Relaxed structures: ScZrNi4Al2

In ScZrNi4Al2, every Sc atom was replaced by Y or Hf. Each began in the structure of ScZrNi4Al2, and the atoms and the lattice relaxed within its symmetry.

ScZrNi4Al2 (P-6m2), relaxed in SG4 (VASP):
{"group": "P-6m2", "cell": {"a": 4.062, "c": 7.975}, "sites": [["Al", "2i", "2/3", "1/3", 0.2471], ["Ni", "2g", 0, 0, 0.3347], ["Ni", "2h", "1/3", "2/3", 0.168], ["Sc", "1a", 0, 0, 0], ["Zr", "1d", "1/3", "2/3", 0.5]]}

ScZrNi4Al2 (P-6m2), relaxed in BLYP (VASP):
{"group": "P-6m2", "cell": {"a": 4.132, "c": 8.267}, "sites": [["Al", "2i", "2/3", "1/3", 0.2471], ["Ni", "2g", 0, 0, 0.3353], ["Ni", "2h", "1/3", "2/3", 0.1682], ["Sc", "1a", 0, 0, 0], ["Zr", "1d", "1/3", "2/3", 0.5]]}

ScZrNi4Al2 (P-6m2), relaxed in r2SCAN+rVV10 (our DFT code):
{"group": "P-6m2", "cell": {"a": 4.052, "c": 8.043}, "sites": [["Al", "2i", "2/3", "1/3", 0.2463], ["Ni", "2g", 0, 0, 0.3344], ["Ni", "2h", "1/3", "2/3", 0.1685], ["Sc", "1a", 0, 0, 0], ["Zr", "1d", "1/3", "2/3", 0.5]]}

ScZrNi4Al2 (P-6m2), relaxed in HSE12s+SOC (our DFT code):
{"group": "P-6m2", "cell": {"a": 4.047, "c": 8.089}, "sites": [["Al", "2i", "2/3", "1/3", 0.2478], ["Ni", "2g", 0, 0, 0.3328], ["Ni", "2h", "1/3", "2/3", 0.173], ["Sc", "1a", 0, 0, 0], ["Zr", "1d", "1/3", "2/3", 0.5]]}

YZrNi4Al2 (P-6m2), relaxed in PBEsol (our DFT code):
{"group": "P-6m2", "cell": {"a": 4.089, "c": 8.342}, "sites": [["Al", "2i", "2/3", "1/3", 0.2634], ["Ni", "2g", 0, 0, 0.3412], ["Ni", "2h", "1/3", "2/3", 0.1891], ["Y", "1a", 0, 0, 0], ["Zr", "1d", "1/3", "2/3", 0.5]]}

YZrNi4Al2 (P-6m2), relaxed in SG4 (VASP):
{"group": "P-6m2", "cell": {"a": 4.094, "c": 8.343}, "sites": [["Al", "2i", "2/3", "1/3", 0.2638], ["Ni", "2g", 0, 0, 0.3408], ["Ni", "2h", "1/3", "2/3", 0.1889], ["Y", "1a", 0, 0, 0], ["Zr", "1d", "1/3", "2/3", 0.5]]}

YZrNi4Al2 (P-6m2), relaxed in BLYP (VASP):
{"group": "P-6m2", "cell": {"a": 4.169, "c": 8.664}, "sites": [["Al", "2i", "2/3", "1/3", 0.2621], ["Ni", "2g", 0, 0, 0.3422], ["Ni", "2h", "1/3", "2/3", 0.1914], ["Y", "1a", 0, 0, 0], ["Zr", "1d", "1/3", "2/3", 0.5]]}

YZrNi4Al2 (P-6m2), relaxed in r2SCAN+rVV10 (our DFT code):
{"group": "P-6m2", "cell": {"a": 4.087, "c": 8.437}, "sites": [["Al", "2i", "2/3", "1/3", 0.2633], ["Ni", "2g", 0, 0, 0.3409], ["Ni", "2h", "1/3", "2/3", 0.1911], ["Y", "1a", 0, 0, 0], ["Zr", "1d", "1/3", "2/3", 0.5]]}

YZrNi4Al2 (P-6m2), relaxed in HSE06 (our DFT code):
{"group": "P-6m2", "cell": {"a": 4.095, "c": 8.461}, "sites": [["Al", "2i", "2/3", "1/3", 0.264], ["Ni", "2g", 0, 0, 0.3397], ["Ni", "2h", "1/3", "2/3", 0.1925], ["Y", "1a", 0, 0, 0], ["Zr", "1d", "1/3", "2/3", 0.5]]}

YZrNi4Al2 (P-6m2), relaxed in HSE12s+SOC (our DFT code):
{"group": "P-6m2", "cell": {"a": 4.088, "c": 8.448}, "sites": [["Al", "2i", "2/3", "1/3", 0.2647], ["Ni", "2g", 0, 0, 0.3387], ["Ni", "2h", "1/3", "2/3", 0.1929], ["Y", "1a", 0, 0, 0], ["Zr", "1d", "1/3", "2/3", 0.5]]}

HfZrNi4Al2 (P-6m2), relaxed in PBEsol (our DFT code):
{"group": "P-6m2", "cell": {"a": 4.057, "c": 7.939}, "sites": [["Al", "2i", "2/3", "1/3", 0.2486], ["Hf", "1a", 0, 0, 0], ["Ni", "2g", 0, 0, 0.3331], ["Ni", "2h", "1/3", "2/3", 0.1639], ["Zr", "1d", "1/3", "2/3", 0.5]]}

HfZrNi4Al2 (P-6m2), relaxed in SG4 (VASP):
{"group": "P-6m2", "cell": {"a": 4.061, "c": 7.936}, "sites": [["Al", "2i", "2/3", "1/3", 0.2486], ["Hf", "1a", 0, 0, 0], ["Ni", "2g", 0, 0, 0.3327], ["Ni", "2h", "1/3", "2/3", 0.1638], ["Zr", "1d", "1/3", "2/3", 0.5]]}

HfZrNi4Al2 (P-6m2), relaxed in BLYP (VASP):
{"group": "P-6m2", "cell": {"a": 4.134, "c": 8.204}, "sites": [["Al", "2i", "2/3", "1/3", 0.2489], ["Hf", "1a", 0, 0, 0], ["Ni", "2g", 0, 0, 0.3327], ["Ni", "2h", "1/3", "2/3", 0.163], ["Zr", "1d", "1/3", "2/3", 0.5]]}

HfZrNi4Al2 (P-6m2), relaxed in r2SCAN+rVV10 (our DFT code):
{"group": "P-6m2", "cell": {"a": 4.052, "c": 8.002}, "sites": [["Al", "2i", "2/3", "1/3", 0.2477], ["Hf", "1a", 0, 0, 0], ["Ni", "2g", 0, 0, 0.3323], ["Ni", "2h", "1/3", "2/3", 0.1641], ["Zr", "1d", "1/3", "2/3", 0.5]]}

HfZrNi4Al2 (P-6m2), relaxed in HSE06 (our DFT code):
{"group": "P-6m2", "cell": {"a": 4.044, "c": 8.094}, "sites": [["Al", "2i", "2/3", "1/3", 0.249], ["Hf", "1a", 0, 0, 0], ["Ni", "2g", 0, 0, 0.3315], ["Ni", "2h", "1/3", "2/3", 0.1662], ["Zr", "1d", "1/3", "2/3", 0.5]]}

HfZrNi4Al2 (P-6m2), relaxed in HSE12s+SOC (our DFT code):
{"group": "P-6m2", "cell": {"a": 4.037, "c": 8.072}, "sites": [["Al", "2i", "2/3", "1/3", 0.2489], ["Hf", "1a", 0, 0, 0], ["Ni", "2g", 0, 0, 0.3308], ["Ni", "2h", "1/3", "2/3", 0.1667], ["Zr", "1d", "1/3", "2/3", 0.5]]}

YZrNi4Al2 (P-6m2), held on the lattice of ScZrNi4Al2, relaxed in r2SCAN (our DFT code):
{"group": "P-6m2", "cell": {"a": 4.062, "c": 8.073}, "sites": [["Al", "2i", "2/3", "1/3", 0.2627], ["Ni", "2g", 0, 0, 0.3404], ["Ni", "2h", "1/3", "2/3", 0.1836], ["Y", "1a", 0, 0, 0], ["Zr", "1d", "1/3", "2/3", 0.5]]}

YZrNi4Al2 (P-6m2), held on the lattice of ScZrNi4Al2, relaxed in PBEsol (our DFT code):
{"group": "P-6m2", "cell": {"a": 4.056, "c": 7.967}, "sites": [["Al", "2i", "2/3", "1/3", 0.2622], ["Ni", "2g", 0, 0, 0.3406], ["Ni", "2h", "1/3", "2/3", 0.1808], ["Y", "1a", 0, 0, 0], ["Zr", "1d", "1/3", "2/3", 0.5]]}

YZrNi4Al2 (P-6m2), held on the lattice of ScZrNi4Al2, relaxed in SG4 (VASP):
{"group": "P-6m2", "cell": {"a": 4.062, "c": 7.975}, "sites": [["Al", "2i", "2/3", "1/3", 0.2625], ["Ni", "2g", 0, 0, 0.3404], ["Ni", "2h", "1/3", "2/3", 0.1808], ["Y", "1a", 0, 0, 0], ["Zr", "1d", "1/3", "2/3", 0.5]]}

YZrNi4Al2 (P-6m2), held on the lattice of ScZrNi4Al2, relaxed in BLYP (VASP):
{"group": "P-6m2", "cell": {"a": 4.132, "c": 8.268}, "sites": [["Al", "2i", "2/3", "1/3", 0.2614], ["Ni", "2g", 0, 0, 0.3412], ["Ni", "2h", "1/3", "2/3", 0.1834], ["Y", "1a", 0, 0, 0], ["Zr", "1d", "1/3", "2/3", 0.5]]}

YZrNi4Al2 (P-6m2), held on the lattice of ScZrNi4Al2, relaxed in r2SCAN+rVV10 (our DFT code):
{"group": "P-6m2", "cell": {"a": 4.052, "c": 8.044}, "sites": [["Al", "2i", "2/3", "1/3", 0.2625], ["Ni", "2g", 0, 0, 0.3405], ["Ni", "2h", "1/3", "2/3", 0.1828], ["Y", "1a", 0, 0, 0], ["Zr", "1d", "1/3", "2/3", 0.5]]}

YZrNi4Al2 (P-6m2), held on the lattice of ScZrNi4Al2, relaxed in HSE06 (our DFT code):
{"group": "P-6m2", "cell": {"a": 4.056, "c": 8.095}, "sites": [["Al", "2i", "2/3", "1/3", 0.2625], ["Ni", "2g", 0, 0, 0.3391], ["Ni", "2h", "1/3", "2/3", 0.1849], ["Y", "1a", 0, 0, 0], ["Zr", "1d", "1/3", "2/3", 0.5]]}

YZrNi4Al2 (P-6m2), held on the lattice of ScZrNi4Al2, relaxed in HSE12s+SOC (our DFT code):
{"group": "P-6m2", "cell": {"a": 4.047, "c": 8.089}, "sites": [["Al", "2i", "2/3", "1/3", 0.2633], ["Ni", "2g", 0, 0, 0.3382], ["Ni", "2h", "1/3", "2/3", 0.1853], ["Y", "1a", 0, 0, 0], ["Zr", "1d", "1/3", "2/3", 0.5]]}
